Relaxed structures: AgCdSbS4

The Ag and Sb atoms of AgCdSbS4 were arranged in different patterns on the sites that they share. All patterns used one cell of 21 atoms with 6 of these sites, and the atoms and the lattice relaxed.

AgCdSbS4 (C2), I-4 order, relaxed in r2SCAN (VASP):
{"group": "C2", "cell": {"a": 8.491, "b": 10.401, "c": 6.005, "beta": 134.98}, "sites": [["Ag", "2a", 0, 0.9998, 0], ["Cd", "2a", 0, 0.5, 0], ["S", "4c", 0.2393, 0.1356, 0.9797], ["S", "4c", 0.2404, 0.3644, 0.5009], ["Sb", "2b", 0, 0.25, 0.5]]}

AgCdSbS4 (C2), I-4 order, relaxed in PBEsol (VASP):
{"group": "C2", "cell": {"a": 8.283, "b": 10.438, "c": 5.858, "beta": 134.98}, "sites": [["Ag", "2a", 0, 0.9998, 0], ["Cd", "2a", 0, 0.5, 0], ["S", "4c", 0.2452, 0.1365, 0.9957], ["S", "4c", 0.2495, 0.8635, 0.495], ["Sb", "2b", 0, 0.25, 0.5]]}

AgCdSbS4 (C2), I-4 order, relaxed in HSE06 (VASP):
{"group": "C2", "cell": {"a": 8.605, "b": 10.372, "c": 6.084, "beta": 134.98}, "sites": [["Ag", "2a", 0, 0, 0], ["Cd", "2a", 0, 0.5, 0], ["S", "4c", 0.2327, 0.3659, 0.4976], ["S", "4c", 0.2349, 0.1341, 0.9676], ["Sb", "2b", 0, 0.25, 0.5]]}

AgCdSbS4 (P1), relaxed in PBEsol (VASP):
21
Lattice="-2.8485 3.0382 5.0397 2.7858 -3.2111 5.1028 11.0034 5.9747 -0.168" pbc="T T T"
Ag 10.975 5.852 0.003
S 9.826 4.331 1.592
Ag 3.458 -0.262 2.577
Sb 8.268 5.804 2.63
S 4.301 1.992 3.047
S 2.004 -1.892 3.527
Sb 2.002 2.591 3.478
S 6.694 4.344 3.649
S 9.602 6.995 4.149
Cd 11.469 5.312 4.801
Ag 8.189 2.876 5.044
Cd 4.257 0.602 5.223
Cd 5.454 5.929 5.207
S 1.689 1.596 5.655
S 6.515 1.404 6.277
S 9.857 4.153 6.409
S 3.93 4.332 6.449
S 3.51 -1.354 6.631
Sb 5.493 3.056 7.623
S 6.98 4.405 8.845
S 4.24 1.746 9.245

AgCdSbS4 (C2), C2 order, relaxed in PBEsol (VASP):
{"group": "C2", "cell": {"a": 9.507, "b": 8.492, "c": 13.089, "beta": 108.87}, "sites": [["Ag", "2b", 0, 0.3999, 0.5], ["Ag", "4c", 0.2139, 0.6841, 0.624], ["Cd", "2a", 0, 0.171, 0], ["Cd", "4c", 0.185, 0.6248, 0.3663], ["S", "4c", 0.0657, 0.7788, 0.1631], ["S", "4c", 0.0686, 0.4969, 0.6826], ["S", "4c", 0.0868, 0.1099, 0.7025], ["S", "4c", 0.1101, 0.3177, 0.1762], ["S", "4c", 0.2289, 0.0121, 0.0126], ["S", "4c", 0.2456, 0.864, 0.4915], ["Sb", "2a", 0, 0.5822, 0], ["Sb", "4c", 0.1557, 0.9101, 0.8304]]}

AgCdSbS4 (C2), C2 order, relaxed in HSE06 (VASP):
{"group": "C2", "cell": {"a": 9.669, "b": 8.6, "c": 14.174, "beta": 102.88}, "sites": [["Ag", "2b", 0, 0.3921, 0.5], ["Ag", "4c", 0.1768, 0.6846, 0.6025], ["Cd", "2a", 0, 0.2187, 0], ["Cd", "4c", 0.2014, 0.6123, 0.3764], ["S", "4c", 0.0387, 0.4919, 0.6648], ["S", "4c", 0.0391, 0.7828, 0.1425], ["S", "4c", 0.0879, 0.0687, 0.7046], ["S", "4c", 0.1222, 0.2925, 0.1717], ["S", "4c", 0.2206, 0.061, 0.9867], ["S", "4c", 0.2498, 0.8529, 0.4854], ["Sb", "2a", 0, 0.608, 0], ["Sb", "4c", 0.1707, 0.9189, 0.8391]]}
